Relaxed structures: In4Al4PAs7

One point defect at a time was put into In4Al4PAs7: Al vacancy (site 3 of 4); In vacancy (site 4 of 4). The perfect cell has 48 atoms. Its lattice was held, and the atoms relaxed.

A neutral Al vacancy (site 3 of 4) in In4Al4PAs7 (R3m), 48-atom cell, spin-polarized, relaxed in r2SCAN:
47
Lattice="0 -7.1813 0 -6.2192 -3.5907 0 0 2.3938 -27.1293" pbc="T T T"
As -4.146 -4.787 -27.019
As 0 -4.787 -27.024
As -2.073 -1.197 -27.019
Al -2.073 -5.984 -26.262
Al -4.147 -2.393 -26.262
Al 0 -2.393 -26.262
As -2.072 -5.984 -23.806
As -4.147 -2.394 -23.806
As 0 -2.394 -23.807
In -4.146 -7.181 -22.823
In -2.073 -3.59 -22.823
In 0 0 -22.82
As -4.146 -7.182 -20.17
As -2.073 -3.591 -20.17
As 0 -0.001 -20.164
Al -4.144 -4.789 -19.42
Al 0 -4.786 -19.42
Al -2.075 -1.198 -19.42
P -4.139 -4.792 -17.048
P 0 -4.78 -17.048
P -2.08 -1.201 -17.048
In -2.061 -5.992 -16.178
In -4.158 -2.401 -16.178
In 0 -2.38 -16.179
As -2.056 -5.996 -13.515
As -4.164 -2.405 -13.515
As 0 -2.375 -13.517
Al -4.146 -7.182 -12.627
Al -2.073 -3.591 -12.627
As 0 -0.002 -12.513
As -4.148 -7.181 -10.202
As -2.071 -3.59 -10.202
In 0 -5.219 -9.422
In -4.516 -4.571 -9.423
In -1.703 -0.98 -9.423
As -4.141 -4.79 -6.78
As 0 -4.781 -6.78
As -2.078 -1.199 -6.78
In -2.052 -5.996 -5.78
In -4.167 -2.405 -5.78
In 0 -2.368 -5.781
As -2.078 -5.981 -3.12
As -4.141 -2.391 -3.12
As 0 -2.399 -3.12
Al -4.146 -7.181 -2.366
Al -2.073 -3.59 -2.366
Al 0 0 -2.373

A neutral Al vacancy (site 3 of 4) in In4Al4PAs7 (R3m), 48-atom cell, spin-polarized, relaxed in PBEsol (doubtful):
47
Lattice="0 -7.1672 0 -6.2069 -3.5836 0 0 2.3891 -27.0424" pbc="T T T"
As -4.138 -4.778 -26.94
As 0 -4.777 -26.947
As -2.069 -1.194 -26.94
Al -2.068 -5.972 -26.181
Al -4.139 -2.388 -26.181
Al 0 -2.388 -26.181
As -2.067 -5.973 -23.724
As -4.14 -2.389 -23.724
As 0 -2.389 -23.724
In -4.137 -7.167 -22.74
In -2.07 -3.583 -22.74
In 0 -0.001 -22.733
As -4.138 -7.169 -20.095
As -2.069 -3.585 -20.095
As 0 -0.002 -20.085
Al -4.135 -4.781 -19.341
Al 0 -4.776 -19.341
Al -2.072 -1.197 -19.341
P -4.128 -4.785 -16.969
P 0 -4.767 -16.969
P -2.079 -1.202 -16.969
In -2.053 -5.983 -16.103
In -4.154 -2.399 -16.103
In 0 -2.372 -16.103
As -2.043 -5.988 -13.447
As -4.164 -2.405 -13.447
As 0 -2.36 -13.447
Al -4.138 -7.168 -12.586
Al -2.069 -3.584 -12.586
As 0 0 -12.394
As -4.138 -7.169 -10.156
As -2.069 -3.586 -10.156
In 0 -5.222 -9.432
In -4.522 -4.56 -9.431
In -1.685 -0.976 -9.431
As -4.132 -4.78 -6.794
As 0 -4.767 -6.796
As -2.075 -1.196 -6.794
In -2.041 -5.985 -5.788
In -4.166 -2.402 -5.788
In 0 -2.355 -5.786
As -2.075 -5.968 -3.136
As -4.132 -2.384 -3.136
As 0 -2.394 -3.134
Al -4.138 -7.166 -2.375
Al -2.069 -3.582 -2.375
Al 0 0.002 -2.385

A neutral In vacancy (site 4 of 4) in In4Al4PAs7 (R3m), 48-atom cell, relaxed in r2SCAN:
47
Lattice="0 -7.1813 0 -6.2192 -3.5907 0 0 2.3938 -27.1293" pbc="T T T"
As -6.215 -8.375 -27.125
As -4.146 -4.792 -27.125
As -2.077 -1.194 -27.125
Al -6.217 -5.985 -26.366
Al -2.076 -5.985 -26.366
Al -4.146 -2.39 -26.365
As -2.071 -5.983 -23.9
As -4.146 -2.395 -23.9
As -0.002 -2.392 -23.9
In -4.146 -7.18 -22.894
In -2.073 -3.59 -22.891
In 0 0.001 -22.891
As -4.146 -7.181 -20.237
As -2.072 -3.591 -20.235
As -0.001 0 -20.235
Al -6.218 -8.379 -19.466
Al -4.146 -4.786 -19.466
Al -2.074 -1.198 -19.466
P -6.217 -8.379 -17.095
P -4.146 -4.785 -17.095
P -2.075 -1.198 -17.095
In -2.073 -5.984 -16.202
In -4.146 -2.394 -16.187
In 0 -2.394 -16.202
As -2.073 -5.985 -13.546
As -4.146 -2.395 -13.524
As 0 -2.394 -13.546
Al -4.146 -7.172 -12.767
Al -2.064 -3.596 -12.766
Al -0.009 -0.006 -12.766
As -4.146 -7.175 -10.311
As -2.067 -3.596 -10.31
As -0.006 -0.005 -10.31
In -6.205 -8.387 -9.257
In -4.146 -4.773 -9.257
In -2.087 -1.206 -9.257
As -5.896 -8.563 -6.644
As -4.146 -4.419 -6.644
As -2.396 -1.382 -6.644
In -2.072 -5.985 -5.896
In -0.001 -2.394 -5.896
As -2.073 -5.983 -3.217
As -4.146 -2.392 -3.245
As 0 -2.393 -3.217
Al -4.146 -7.2 -2.501
Al -6.202 -3.58 -2.501
Al -2.09 -3.58 -2.501

A neutral In vacancy (site 4 of 4) in In4Al4PAs7 (R3m), 48-atom cell, relaxed in PBEsol:
47
Lattice="0 -7.1672 0 -6.2069 -3.5836 0 0 2.3891 -27.0424" pbc="T T T"
Al -2.069 -5.973 -26.307
Al -4.138 -2.389 -26.307
Al 0 -2.389 -26.307
As -2.066 -5.97 -23.835
As -4.138 -2.392 -23.834
As -0.003 -2.387 -23.835
In -4.138 -7.166 -22.83
In -2.069 -3.583 -22.822
In 0 0 -22.822
As -4.138 -7.166 -20.177
As -2.068 -3.584 -20.171
As -0.001 -0.001 -20.171
Al -6.205 -8.362 -19.402
Al -4.138 -4.777 -19.402
Al -2.071 -1.195 -19.402
P -6.203 -8.363 -17.028
P -4.138 -4.775 -17.028
P -2.073 -1.196 -17.028
In -2.069 -5.972 -16.144
In -4.138 -2.389 -16.122
In 0 -2.389 -16.144
As -2.069 -5.972 -13.492
As -4.138 -2.389 -13.463
As 0 -2.389 -13.492
Al -4.138 -7.155 -12.707
Al -2.058 -3.59 -12.706
Al -0.011 -0.006 -12.706
As -4.138 -7.154 -10.246
As -2.057 -3.591 -10.245
As -0.012 -0.007 -10.245
In -6.187 -8.373 -9.18
In -4.138 -4.756 -9.179
In -2.089 -1.206 -9.18
As -5.819 -8.584 -6.575
As -4.138 -4.337 -6.575
As -2.457 -1.416 -6.575
In -2.067 -5.973 -5.891
In -0.002 -2.39 -5.891
As -4.138 -2.389 -3.387
As -2.069 -5.973 -3.221
As 0 -2.389 -3.221
Al -4.138 -7.212 -2.532
Al -6.168 -3.561 -2.532
Al -2.108 -3.561 -2.532
As -4.138 -7.176 -0.025
As -6.199 -3.58 -0.024
As -2.076 -3.58 -0.024
